SrZn2Te3 (P-3m1)

SrZn2Te3 was built from SrCa2Te3 (P-3m1) by replacing Ca by Zn.

Method
The geometry is from r2SCAN (VASP, 450 eV cutoff) under symmetry constraints. Values from PBEsol (VASP), the machine-learned potential PET-OMat-S and WC (GPAW) follow a separate relaxation.

Computing times, on virtual CPUs of a shared Intel Xeon server
Method | k-points | One run
r2SCAN (VASP) | 9×9×3 | not given
PBEsol (VASP) | 9×9×3 | not given
WC (GPAW) | 9×9×3 | 3.4 min on 2 CPUs
HSE06 (VASP) | 10×10×4 | not given
PET-OMat-S | n/a | under 1 s on 1 CPU
One run is the wall time to compute the 6-atom cell from scratch, at fixed geometry with those k-points, plus any analysis of its bands, orbitals and charges, which differs between methods. HSE06 (VASP) takes its exact exchange from every second k-point along each axis.

A machine-learned potential finds that this structure, once disturbed, distorts and gains at least 138 meV per atom. Optical values are for the mean permittivity over polarisations, from direct transitions, broadened by 0.1 eV or more, and lack excitons, local fields and phonons. They have a k-mesh of their own (14×14×6), which can leave them a few per cent off. Free electrons have Gaussian fillings of 0.2 eV here, and an assumed damping of 0.1 eV. In tests on known metals, the reflectance of orange or red light was typically 5 points off, but up to 30 in coloured ones such as copper and gold. In tests on known crystals, the index and extinction at 193 nm were typically 0.1 off, and at times 0.6. The density of states is a broadened average over interpolated bands, and can be 20% or more from the value at the Fermi level itself.

Structure
The crystal is trigonal (P-3m1). Its primitive cell in POSCAR format:
SrZn2Te3
1.0
4.2584 0 0
-2.1292 3.6879 0
0 0 10.6631
Zn Sr Te
2 1 3
Direct
0.3333 0.6667 0.3454
0.6667 0.3333 0.6546
0 0 0
0 0 0.5
0.3333 0.6667 0.7963
0.6667 0.3333 0.2037

Properties
Property | Method and value
Formation energy (eV/atom) | r2SCAN gives −0.725, PBEsol gives −0.578, PET-OMat-S gives −0.602, WC gives −0.585
Volume per atom (Å³) | r2SCAN gives 27.91, PBEsol gives 26.83, PET-OMat-S gives 28.48, WC gives 26.80
Reflectance at 589 nm (%) | r2SCAN gives 36.8, PBEsol gives 40.8
Refractive index at 589 nm | r2SCAN gives 3.91, PBEsol gives 4.19
Extinction coefficient at 193 nm | r2SCAN gives 2.07, PBEsol gives 1.92
Bulk modulus (GPa) | PBEsol gives 51, PET-OMat-S gives 43
Density of states at E_F (states/eV per atom) | r2SCAN gives 0.15, PBEsol gives 0.25, WC gives 0.25
Shear modulus (GPa) | PBEsol gives 21, PET-OMat-S gives 17

It has no band gap in r2SCAN, and the states at the Fermi level are mainly Te p.

Stability
At 0 K, PBEsol finds it unstable, with imaginary vibration at the zone centre (down to 65i cm⁻¹).